Crystal record: NbMnSe5 (P21/m)

The starting structure is a calculated one, made by putting other elements into a structure from the Materials Project or the Crystallography Open Database and relaxing it with the learned potential PET-OMat.

How was it computed?
r2SCAN+rVV10: meta-GGA DFT (our DFT code), gave the structure
HSE06: hybrid DFT (our DFT code), at the r2SCAN+rVV10 geometry

Computing times, on virtual CPUs of a shared AMD EPYC server
Method | k-points | One run
r2SCAN+rVV10 (our DFT code) | 4×9×4 | 99 s on 4 CPUs
r2SCAN+rVV10 (VASP) | 4×9×4 | not given
HSE06 (our DFT code) | 4×9×4 | 2.1 min on 16 CPUs
PBEsol+DMFT (w2dynamics) | 10×4×4 | not given
One run is the wall time to compute the 14-atom cell from scratch, at fixed geometry with those k-points, plus any analysis of its bands, orbitals and charges, which differs between methods. DMFT's k-points and times are for primitive cells, which can have fewer atoms, and one run covers its bands and all the iterations of its loop.

r2SCAN+rVV10 tends to overstate a metal's moments. The formation energy's elemental references include antiferromagnetic fcc Mn. HSE06 tends to make a metal's bands too wide and its moments too large, so a GGA is often nearer to measurement. The density of states is a broadened average over interpolated bands, and can be 20% or more from the value at the Fermi level itself. Bulk NbMnSe5 was computed with parallel spins. At its relaxed geometry under rVV10, the lower of two antiparallel starts ends about 20 meV per magnetic atom lower, so the moment, gap and stability given are not the ground state's.

Where are the atoms?
The crystal is monoclinic (P21/m). Its primitive cell in extended XYZ format, in Å:
14
Lattice="9.1889 0 -0.2948 0 3.5343 0 -4.35 0 9.6222" pbc="T T T"
Mn -1.036 2.651 3.775
Mn 5.875 0.884 5.552
Se -0.396 2.651 1.251
Se 5.235 0.884 8.077
Se -1.609 2.651 6.275
Se 6.448 0.884 3.052
Se 3.061 2.651 -0.095
Se 1.777 0.884 9.422
Se 3.233 2.651 2.28
Se 1.606 0.884 7.048
Se 4.087 2.651 5.465
Se 0.752 0.884 3.863
Nb 3.285 2.651 8.107
Nb 1.554 0.884 1.22

What does the calculation predict?
Method | Formation energy (eV/atom) | Spin moment per atom (μB) | Volume per atom (Å³) | Density of states within 0.4 eV of E_F (states/eV per atom)
r2SCAN+rVV10 | −0.751 | 0.53 | 22.00 | 0.30
HSE06 | n/a | 0.56 | n/a | 0.20

It has no band gap in r2SCAN+rVV10, and the states at the Fermi level are mainly Se p and Nb d. It has none in HSE06 either. rVV10 in our DFT code disagrees on the formation energy, giving −0.526 eV/atom. Dynamical mean-field theory (PBEsol+DMFT in w2dynamics; U = 6 eV and J = 0.76 eV on Mn d; U = 3 eV and J = 0.48 eV on Nb d; a static U of 3 eV on Se p) describes the paramagnet at 600 K. Such results depend on U and J, and some true Mott insulators stay metals. The paramagnet is a bad metal, in which d electrons of Mn scatter too strongly to form quasiparticles, so it has no mass enhancement. It has unscreened d moments of up to 3.5 μB.